Triclinic Cd3GeO4 from first principles

This crystal was derived from Hg3GeO4 (P1) by replacing Hg by Cd.

r2SCAN: meta-GGA DFT (VASP), gave the structure
HSE06: hybrid DFT (VASP), at the r2SCAN geometry
PBEsol: plane-wave DFT (GPAW), relaxed for itself

Computing times, on virtual CPUs of a shared Intel Xeon server
Method | k-points | One run
r2SCAN (VASP) | 5×5×5 | not given
PBEsol (GPAW) | 5×5×5 | 5.4 min on 2 CPUs
MS2 (GPAW) | 5×5×5 | 5.2 min on 8 CPUs
HLE17 (VASP) | 5×5×5 | not given
HSE06 (VASP) | 3×3×3 | not given
HSE06+BSE (VASP) | 6×6×6 | not given
One run is the wall time to compute the 8-atom cell from scratch, at fixed geometry with those k-points, plus any analysis of its bands, orbitals and charges, which differs between methods. The time of a method with +BSE in its name includes its semilocal bands and screening, but not the run whose gap it borrows.

An atom moved by 1.4 Å as the cell relaxed, so its bonds may not be those that it was built with. The cell's proportions changed by 32% as it relaxed. Optical values are for the mean permittivity over polarisations, from direct transitions, broadened by 0.1 eV or more, and lack excitons, local fields and phonons. They have a k-mesh of their own (8×8×8), which can leave them a few per cent off. For HSE06 they come from the transitions of r2SCAN, all moved by the difference between the direct gaps, which can jump by a few tenths of an eV where that gap changes its k-point or its bands. The onset of absorption is not the band gap. In tests on known crystals, it was typically 23% too low in PBEsol and 8% too low in r2SCAN, but 9% too high with the hybrid HSE06.

Band gap (eV): r2SCAN gives 1.64, HSE06 gives 2.26, PBEsol gives 1.33
Formation energy (eV/atom): r2SCAN gives −1.284, PBEsol gives −1.131
Volume per atom (Å³): r2SCAN gives 16.58, PBEsol gives 16.26
Onset of strong absorption (10 per μm), in eV: r2SCAN gives 2.69, HSE06 gives 3.23, PBEsol gives 2.36

In r2SCAN the gap is direct; the conduction edge is mainly Cd s and O p. Local-orbital LDA in the program SIESTA has no result, as its relaxation didn't settle in 14 steps. The hybrid M05-2X in the program VASP has no result, as it failed a test of convergence.

At 0 K, the machine-learned potential SevenNet-0 finds no imaginary vibration in a supercell of 64 atoms.

The crystal is triclinic (P1). Its primitive cell in POSCAR format:
Cd3GeO4
1.0
-1.4783 -1.1635 5.4589
2.6256 -5.024 0.026
5.1742 -0.3434 -0.3977
O Ge Cd
4 1 3
Direct
0.4052 0.1847 0.3001
0.2629 0.6727 0.4061
0.7734 0.621 0.8006
0.6021 0.8769 0.0945
0.5152 0.831 0.4165
0.932 0.9372 0.9232
0.2445 0.2223 0.6236
0.7118 0.3977 0.2548